Relaxed structures: Ti4In

Films of Ti4In with (010) faces were cut to different thicknesses. Each has the bulk's composition, and bare surfaces. Indices refer to the conventional cell of the ordered crystal (Immm). On the tetragonal axes of the simpler crystal in which Ti and In aren't told apart, (010) is of the type {001}. The in-plane lattice was held at the bulk's, and all atoms relaxed.

The (010) surface of Ti4In (Immm), 3.9 Å film, relaxed in r2SCAN:
10
Lattice="14.9759 0 0 0 3.0724 0 0 0 14.9414" pbc="T T F"
In 7.488 1.536 6.003
Ti 4.358 1.536 6.507
Ti 10.618 1.536 6.507
Ti 1.474 1.536 7.03
Ti 13.502 1.536 7.03
Ti 6.014 0 7.912
Ti 8.962 0 7.912
Ti 3.13 0 8.435
Ti 11.846 0 8.435
In 0 0 8.938

The (010) surface of Ti4In (Immm), 3.9 Å film, relaxed in PBEsol:
10
Lattice="14.8213 0 0 0 3.0501 0 0 0 14.9414" pbc="T T F"
In 7.411 1.525 6.03
Ti 4.305 1.525 6.505
Ti 10.517 1.525 6.505
Ti 1.479 1.525 7.016
Ti 13.343 1.525 7.016
Ti 5.932 0 7.925
Ti 8.889 0 7.925
Ti 3.106 0 8.436
Ti 11.715 0 8.436
In 0 0 8.912

The (010) surface of Ti4In (Immm), 5.8 Å film, relaxed in r2SCAN:
15
Lattice="14.9759 0 0 0 3.0724 0 0 0 16.8829" pbc="T T F"
In 7.488 1.536 6.327
Ti 1.533 1.536 6.597
Ti 13.443 1.536 6.597
Ti 4.495 1.536 6.711
Ti 10.48 1.536 6.711
In 0 0 8.441
Ti 2.94 0 8.441
Ti 5.941 0 8.441
Ti 9.035 0 8.441
Ti 12.036 0 8.441
Ti 4.495 1.536 10.172
Ti 10.48 1.536 10.172
Ti 1.533 1.536 10.286
Ti 13.443 1.536 10.286
In 7.488 1.536 10.556

The (010) surface of Ti4In (Immm), 5.8 Å film, relaxed in PBEsol:
15
Lattice="14.8213 0 0 0 3.0501 0 0 0 16.8829" pbc="T T F"
In 7.411 1.525 6.351
Ti 1.507 1.525 6.605
Ti 13.315 1.525 6.605
Ti 4.428 1.525 6.752
Ti 10.393 1.525 6.752
In 0 0 8.441
Ti 2.892 0 8.441
Ti 5.875 0 8.441
Ti 8.947 0 8.441
Ti 11.929 0 8.441
Ti 4.428 1.525 10.13
Ti 10.393 1.525 10.13
Ti 1.507 1.525 10.278
Ti 13.315 1.525 10.278
In 7.411 1.525 10.532

The (010) surface of Ti4In (Immm), 7.8 Å film, relaxed in r2SCAN:
20
Lattice="14.9759 0 0 0 3.0724 0 0 0 18.8243" pbc="T T F"
In 7.488 1.536 6.298
Ti 4.407 1.536 6.567
Ti 10.569 1.536 6.567
Ti 1.463 1.536 6.712
Ti 13.513 1.536 6.712
Ti 5.89 0 8.3
Ti 9.086 0 8.3
Ti 3.038 0 8.435
Ti 11.938 0 8.435
In 0 0 8.601
In 7.488 1.536 10.223
Ti 4.45 1.536 10.389
Ti 10.526 1.536 10.389
Ti 1.598 1.536 10.525
Ti 13.378 1.536 10.525
Ti 6.025 0 12.112
Ti 8.951 0 12.112
Ti 3.081 0 12.257
Ti 11.895 0 12.257
In 0 0 12.526

The (010) surface of Ti4In (Immm), 7.8 Å film, relaxed in PBEsol:
20
Lattice="14.8213 0 0 0 3.0501 0 0 0 18.8243" pbc="T T F"
In 7.411 1.525 6.31
Ti 4.32 1.525 6.604
Ti 10.501 1.525 6.604
Ti 1.434 1.525 6.759
Ti 13.387 1.525 6.759
Ti 5.817 0 8.282
Ti 9.004 0 8.282
Ti 2.984 0 8.47
Ti 11.837 0 8.47
In 0 0 8.652
In 7.411 1.525 10.172
Ti 4.426 1.525 10.354
Ti 10.395 1.525 10.354
Ti 1.593 1.525 10.543
Ti 13.228 1.525 10.543
Ti 5.976 0 12.066
Ti 8.845 0 12.066
Ti 3.091 0 12.22
Ti 11.731 0 12.22
In 0 0 12.514
